Relaxed structures: WMoN

In WMoN, every Mo atom was replaced by Ti, V or Ru. Each began in the structure of WMoN, and the atoms and the lattice relaxed within its symmetry.

WTiN (R3m), unstable to distortion according to a learned potential, relaxed in PBE (VASP):
{"group": "R3m", "cell": {"a": 2.958, "c": 14.564}, "sites": [["N", "3a", 0, 0, 0.0022], ["Ti", "3a", 0, 0, 0.7506], ["W", "3a", 0, 0, 0.2472]]}

WTiN (R3m), unstable to distortion according to a learned potential, relaxed in r2SCAN (our DFT code):
{"group": "R3m", "cell": {"a": 2.934, "c": 14.564}, "sites": [["N", "3a", 0, 0, 0.9976], ["Ti", "3a", 0, 0, 0.2491], ["W", "3a", 0, 0, 0.7533]]}

WTiN (R3m), unstable to distortion according to a learned potential, relaxed in LDA (SIESTA):
{"group": "R3m", "cell": {"a": 2.913, "c": 14.347}, "sites": [["N", "3a", 0, 0, 0.0021], ["Ti", "3a", 0, 0, 0.7507], ["W", "3a", 0, 0, 0.2472]]}

WVN (R3m), relaxed in PBE (VASP):
{"group": "R3m", "cell": {"a": 2.853, "c": 14.63}, "sites": [["N", "3a", 0, 0, 0.9966], ["V", "3a", 0, 0, 0.2472], ["W", "3a", 0, 0, 0.7562]]}

WVN (R3m), relaxed in r2SCAN (our DFT code):
{"group": "R3m", "cell": {"a": 2.822, "c": 14.683}, "sites": [["N", "3a", 0, 0, 0.0033], ["V", "3a", 0, 0, 0.7532], ["W", "3a", 0, 0, 0.2435]]}

WVN (R3m), relaxed in LDA (SIESTA):
{"group": "R3m", "cell": {"a": 2.815, "c": 14.352}, "sites": [["N", "3a", 0, 0, 0.0037], ["V", "3a", 0, 0, 0.7526], ["W", "3a", 0, 0, 0.2437]]}

WRuN (R3m), unstable to distortion according to a learned potential, relaxed in PBE (VASP):
{"group": "R3m", "cell": {"a": 2.895, "c": 14.675}, "sites": [["N", "3a", 0, 0, 0.994], ["Ru", "3a", 0, 0, 0.7657], ["W", "3a", 0, 0, 0.2404]]}

WRuN (R3m), unstable to distortion according to a learned potential, relaxed in r2SCAN (our DFT code):
{"group": "R3m", "cell": {"a": 2.875, "c": 14.609}, "sites": [["N", "3a", 0, 0, 0.006], ["Ru", "3a", 0, 0, 0.2341], ["W", "3a", 0, 0, 0.7598]]}

WRuN (R3m), unstable to distortion according to a learned potential, relaxed in LDA (SIESTA):
{"group": "R3m", "cell": {"a": 2.851, "c": 14.437}, "sites": [["N", "3a", 0, 0, 0.995], ["Ru", "3a", 0, 0, 0.7649], ["W", "3a", 0, 0, 0.2401]]}

WTiN (R3m), held on the lattice of WMoN, relaxed in PBEsol (our DFT code):
{"group": "R3m", "cell": {"a": 2.873, "c": 14.898}, "sites": [["N", "3a", 0, 0, 0.9982], ["Ti", "3a", 0, 0, 0.2485], ["W", "3a", 0, 0, 0.7533]]}

WTiN (R3m), held on the lattice of WMoN, relaxed in PBE (VASP):
{"group": "R3m", "cell": {"a": 2.899, "c": 15.071}, "sites": [["N", "3a", 0, 0, 0.0018], ["Ti", "3a", 0, 0, 0.7519], ["W", "3a", 0, 0, 0.2463]]}

WTiN (R3m), held on the lattice of WMoN, relaxed in r2SCAN (our DFT code):
{"group": "R3m", "cell": {"a": 2.877, "c": 15.08}, "sites": [["N", "3a", 0, 0, 0.002], ["Ti", "3a", 0, 0, 0.7521], ["W", "3a", 0, 0, 0.246]]}

WTiN (R3m), held on the lattice of WMoN, relaxed in LDA (SIESTA):
{"group": "R3m", "cell": {"a": 2.862, "c": 14.843}, "sites": [["N", "3a", 0, 0, 0.9982], ["Ti", "3a", 0, 0, 0.2482], ["W", "3a", 0, 0, 0.7536]]}
